Relaxed structures: GeSb2Se4

Biaxial strain was applied to a sheet of GeSb2Se4 in its plane. Positive strain is tensile. Only the atoms relaxed in the strained cells.

A sheet of GeSb2Se4, -1.6% biaxial strain in its plane, relaxed in rev-vdW-DF2 (VASP):
7
Lattice="-3.9241 0 0 1.9621 -3.3984 0 0 0 23.4193" pbc="T T F"
Se 0 0 6.343
Ge -1.962 -1.133 7.66
Se 0 -2.266 9.905
Sb 0 0 11.554
Se -1.962 -1.133 13.492
Sb 0 -2.266 15.439
Se 0 0 17.055

A sheet of GeSb2Se4, -0.8% biaxial strain in its plane, relaxed in rev-vdW-DF2 (VASP):
7
Lattice="-3.956 0 0 1.978 -3.426 0 0 0 23.4193" pbc="T T F"
Se 0 0 6.401
Ge -1.978 -1.142 7.704
Se 0 -2.284 9.914
Sb 0 0 11.548
Se -1.978 -1.142 13.472
Sb 0 -2.284 15.404
Se 0 0 17.006

A sheet of GeSb2Se4, +0.8% biaxial strain in its plane, relaxed in rev-vdW-DF2 (VASP):
7
Lattice="-4.0198 0 0 2.0099 -3.4813 0 0 0 23.4193" pbc="T T F"
Se 0 0 6.477
Ge -2.01 -1.16 7.752
Se 0 -2.321 9.947
Sb 0 0 11.55
Se -2.01 -1.16 13.445
Sb 0 -2.321 15.353
Se 0 0 16.924

A sheet of GeSb2Se4, +1.6% biaxial strain in its plane, relaxed in rev-vdW-DF2 (VASP):
7
Lattice="-4.0517 0 0 2.0259 -3.5089 0 0 0 23.4193" pbc="T T F"
Se 0 0 6.524
Ge -2.026 -1.17 7.787
Se 0 -2.339 9.963
Sb 0 0 11.55
Se -2.026 -1.17 13.427
Sb 0 -2.339 15.322
Se 0 0 16.877
